Relaxed structures: HfZrTa2Se8

In HfZrTa2Se8, one Se atom in 16 (site 6 of 8) was replaced by Br, Sb or I. All runs used one cell of 24 atoms, in which the atoms and the lattice relaxed.

Br substituting for Se (site 6 of 8) in HfZrTa2Se8 (Cm), 1 in 16, relaxed in r2SCAN+rVV10:
24
Lattice="0.0001 7.2506 0.0002 1.514 3.6252 -6.1235 -12.8617 -1.8129 -0.1051" pbc="T T T"
Ta -11.331 5.439 -6.225
Se -6.552 3.603 -6.111
Se -6.553 7.272 -6.111
Se -10.026 3.619 -4.879
Se -10.027 7.257 -4.88
Hf -5.358 1.812 -4.558
Hf -5.312 5.437 -4.638
Se -0.534 3.628 -4.536
Se -0.53 7.249 -4.534
Zr -12.091 0.001 -3.167
Zr -12.09 3.624 -3.164
Se -4.026 3.659 -3.184
Se -4.026 7.215 -3.183
Se -7.491 5.438 -3.139
Se -7.267 1.812 -2.849
Se -10.788 1.812 -1.688
Se -10.79 5.439 -1.691
Ta -6.083 3.966 -1.622
Ta -6.083 6.908 -1.622
Se -1.294 1.815 -1.354
Se -1.299 5.436 -1.349
Br -4.801 1.812 -0.275
Ta -12.852 5.437 -0.106
Se -4.689 5.437 -0.085

Br substituting for Se (site 6 of 8) in HfZrTa2Se8 (Cm), 1 in 16, relaxed in rVV10:
24
Lattice="0.0001 7.342 0.0002 1.5323 3.6709 -6.1867 -12.8842 -1.8357 -0.0732" pbc="T T T"
Ta -11.336 5.507 -6.256
Se -6.572 3.655 -6.163
Se -6.572 7.357 -6.163
Se -10.005 3.664 -4.89
Se -10.005 7.349 -4.891
Hf -5.303 5.506 -4.654
Hf -5.359 1.835 -4.595
Se -0.553 3.674 -4.579
Se -0.548 7.34 -4.577
Zr -12.107 0.002 -3.167
Zr -12.106 3.669 -3.163
Se -3.992 3.697 -3.195
Se -7.53 5.506 -3.156
Se -3.992 7.315 -3.195
Se -7.302 1.835 -2.873
Se -10.777 1.835 -1.677
Se -10.78 5.507 -1.679
Ta -6.088 4.014 -1.626
Ta -6.088 6.998 -1.626
Se -1.321 1.838 -1.375
Se -1.328 5.505 -1.368
Br -4.781 1.835 -0.251
Ta -12.877 5.506 -0.074
Se -4.666 5.506 -0.07

Sb substituting for Se (site 6 of 8) in HfZrTa2Se8 (Cm), 1 in 16, relaxed in r2SCAN+rVV10:
24
Lattice="0.0002 7.2281 0.0001 1.5297 3.614 -6.1089 -12.8797 -1.8073 -0.0764" pbc="T T T"
Ta -11.35 1.809 -6.177
Ta -11.348 5.417 -6.175
Se -6.602 3.602 -6.088
Se -6.601 7.242 -6.088
Se -10.044 3.612 -4.821
Se -10.038 7.228 -4.819
Hf -5.365 5.421 -4.595
Hf -5.293 9.036 -4.648
Se -0.539 3.612 -4.53
Se -0.538 7.228 -4.53
Se -4.019 3.624 -3.195
Se -4.019 7.219 -3.195
Zr -12.115 -0.001 -3.126
Zr 0.764 5.42 -3.044
Se -7.374 1.808 -2.947
Se -7.379 5.421 -2.948
Ta -6.084 0.032 -1.571
Se -10.812 1.807 -1.644
Ta -6.084 3.583 -1.571
Se -10.814 5.42 -1.643
Se -1.313 1.807 -1.343
Se -1.308 5.42 -1.348
Sb -4.485 1.807 -0.162
Se -4.788 5.421 -0.2

Sb substituting for Se (site 6 of 8) in HfZrTa2Se8 (Cm), 1 in 16, relaxed in rVV10:
24
Lattice="0.0003 7.3135 0.0001 1.5513 3.6567 -6.1716 -12.949 -1.8288 -0.0491" pbc="T T T"
Ta -11.389 1.829 -6.213
Ta -11.387 5.482 -6.211
Se -6.657 3.643 -6.137
Se -6.655 7.328 -6.137
Se -10.058 3.655 -4.835
Se -10.049 7.313 -4.833
Hf -5.313 9.142 -4.68
Se -0.546 3.653 -4.575
Hf -5.396 5.486 -4.625
Se -0.545 7.316 -4.575
Se -4.016 3.669 -3.209
Se -4.016 7.302 -3.209
Zr -12.161 -0.001 -3.131
Zr -12.168 3.656 -3.125
Se -7.44 1.829 -2.973
Se -7.447 5.485 -2.971
Ta -6.127 0.033 -1.573
Se -10.836 1.828 -1.636
Ta -6.127 3.625 -1.573
Se -10.838 5.483 -1.634
Se -1.329 1.829 -1.368
Se -1.328 5.484 -1.37
Se -4.796 5.486 -0.185
Sb -4.493 1.828 -0.14

I substituting for Se (site 6 of 8) in HfZrTa2Se8 (Cm), 1 in 16, relaxed in r2SCAN+rVV10:
24
Lattice="-0.0006 7.2807 0 1.5295 3.6403 -6.1486 -12.973 -1.8191 -0.0999" pbc="T T T"
Se -6.624 3.611 -6.142
Se -6.624 7.31 -6.142
Se -10.112 3.635 -4.899
Se -10.103 7.289 -4.904
Hf -5.451 1.82 -4.57
Se -0.492 3.635 -4.554
Hf -5.449 5.461 -4.633
Se -0.487 7.287 -4.552
Zr -12.175 3.64 -3.175
Se -4.119 3.684 -3.216
Se -4.119 7.237 -3.216
Zr -12.155 7.284 -3.177
Se -7.597 5.461 -3.135
Se -7.339 1.82 -2.847
Se -10.876 1.825 -1.691
Se -10.88 5.458 -1.693
Ta -6.157 3.993 -1.62
Ta -6.157 6.928 -1.62
Se -1.253 1.823 -1.372
Se -1.276 5.458 -1.358
I -4.707 1.821 -0.233
Ta -12.935 1.823 -0.101
Ta -12.944 5.461 -0.106
Se -4.774 5.461 -0.077

I substituting for Se (site 6 of 8) in HfZrTa2Se8 (Cm), 1 in 16, relaxed in rVV10:
24
Lattice="-0.0007 7.3731 -0.0001 1.5487 3.6865 -6.2127 -12.9887 -1.842 -0.0642" pbc="T T T"
Se -6.637 3.663 -6.192
Se -6.637 7.396 -6.193
Se -10.086 3.681 -4.907
Se -10.075 7.383 -4.915
Hf -5.447 1.843 -4.604
Se -0.51 3.679 -4.597
Hf -5.438 5.53 -4.645
Se -0.505 7.381 -4.596
Zr -12.186 3.687 -3.171
Se -4.079 3.723 -3.226
Se -4.08 7.337 -3.226
Zr -12.161 7.377 -3.174
Se -7.632 5.53 -3.148
Se -7.368 1.843 -2.87
Se -10.859 1.85 -1.676
Se -10.864 5.527 -1.677
Ta -6.156 4.042 -1.622
Ta -6.157 7.018 -1.622
Se -1.279 1.846 -1.396
Se -1.307 5.528 -1.379
I -4.688 1.844 -0.209
Ta -12.954 1.846 -0.066
Ta -12.965 5.531 -0.071
Se -4.745 5.53 -0.06
